Computed properties of SrAg2AlSi (Imm2)

This crystal was built from SrAg2AlSn (Imm2) by replacing Sn by Si.

We optimised the atoms and lattice with plane-wave r2SCAN in our DFT code, keeping the symmetry. For comparison we relaxed it with PBEsol (our DFT code).

Computing times, on virtual CPUs of a shared AMD EPYC server
Method | k-points | One run
r2SCAN (our DFT code) | 9×9×9 | 95 s on 1 CPU
PBEsol (our DFT code) | 9×9×9 | 58 s on 1 CPU
SCAN+rVV10 (VASP) | 9×9×9 | not given
r2SCAN+rVV10 (our DFT code) | 9×9×9 | 78 s on 2 CPUs
HSE06 (our DFT code) | 7×7×7 | 66 s on 4 CPUs
One run is the wall time to compute the 5-atom cell from scratch, at fixed geometry with those k-points, plus any analysis of its bands, orbitals and charges, which differs between methods.

The plasma energy is the unscreened one, from the bands' slopes on the Fermi surface, which was sampled on a fine grid of its own, and not on the k-mesh. It is not the plasmon's energy, which is shifted by transitions between bands. Among metals that have been measured, Drude fits to optical data mostly come within 10% of such values for simple and noble metals. They are up to about 40% lower for transition metals and their compounds, and lower still for strongly correlated ones. The mean over directions is a root mean square. The product ρλ of resistivity and mean free path follows from the Fermi surface alone, which was sampled on a fine grid of its own, and not on the k-mesh. It assumes one mean free path λ for all electrons, and gives neither ρ nor λ by itself. The smaller it is, the less resistivity a thin film's or wire's surfaces add. As a guide to real films it is rough: among metals that have been measured, fits to resistivity against thickness match it for some, and are larger for most, at times tenfold. The mean over directions is a harmonic one.

The crystal is orthorhombic (Imm2). Its primitive cell in extended XYZ format, in Å:
5
Lattice="-4.3372 0 0 0 4.6037 0 2.1686 -2.3019 -5.4151" pbc="T T T"
Al 0 0 -4.044
Sr 0 0 -0.038
Ag -2.169 2.302 -1.221
Ag 0 2.302 -2.914
Si -2.169 0 -2.627

Formation energy (eV/atom): r2SCAN gives −0.208, PBEsol gives −0.222
Volume per atom (Å³): r2SCAN gives 21.63, PBEsol gives 20.94
Drude plasma energy (mean over directions), in eV: r2SCAN gives 4.71, PBEsol gives 4.86
Resistivity times mean free path, ρλ (mean over directions), in 10⁻¹⁶ Ω m²: r2SCAN gives 16.2, PBEsol gives 14.1

It has no band gap in r2SCAN. It has none in HSE06 either.

At 0 K, PBEsol finds it unstable against strain.